Relaxed structures: TaNbC2

Biaxial strain was applied to TaNbC2 in the (110) plane. Positive strain is tensile. Indices refer to the conventional cell of the ordered crystal (P4/mmm). On the cubic axes of the simpler crystal in which Nb and Ta aren't told apart, (110) is of the type {100}. The atoms and the rest of the lattice relaxed, so that the only stress is the imposed one.

TaNbC2 (P4/mmm), -1% biaxial strain in the (110) plane, relaxed in PBEsol (VASP):
{"group": "Cmmm", "cell": {"a": 4.407, "b": 4.467, "c": 4.39}, "sites": [["C", "2b", 0, 0.5, 0], ["C", "2d", 0, 0, 0.5], ["Nb", "2a", 0, 0, 0], ["Ta", "2c", 0, 0.5, 0.5]]}

TaNbC2 (P4/mmm), +1% biaxial strain in the (110) plane, relaxed in PBEsol (VASP):
{"group": "Cmmm", "cell": {"a": 4.435, "b": 4.496, "c": 4.478}, "sites": [["C", "2b", 0, 0.5, 0], ["C", "2d", 0, 0, 0.5], ["Nb", "2a", 0, 0, 0], ["Ta", "2c", 0, 0.5, 0.5]]}

TaNbC2 (P4/mmm), +2% biaxial strain in the (110) plane, relaxed in PBEsol (VASP):
{"group": "Cmmm", "cell": {"a": 4.418, "b": 4.54, "c": 4.523}, "sites": [["C", "2b", 0, 0.5, 0], ["C", "2d", 0, 0, 0.5], ["Nb", "2a", 0, 0, 0], ["Ta", "2c", 0, 0.5, 0.5]]}

TaNbC2 (P4/mmm), +2% biaxial strain in the (110) plane, other dimensions held, relaxed in PBEsol (VASP):
{"group": "Cmmm", "cell": {"a": 4.451, "b": 4.54, "c": 4.523}, "sites": [["C", "2b", 0, 0.5, 0], ["C", "2d", 0, 0, 0.5], ["Nb", "2a", 0, 0, 0], ["Ta", "2c", 0, 0.5, 0.5]]}
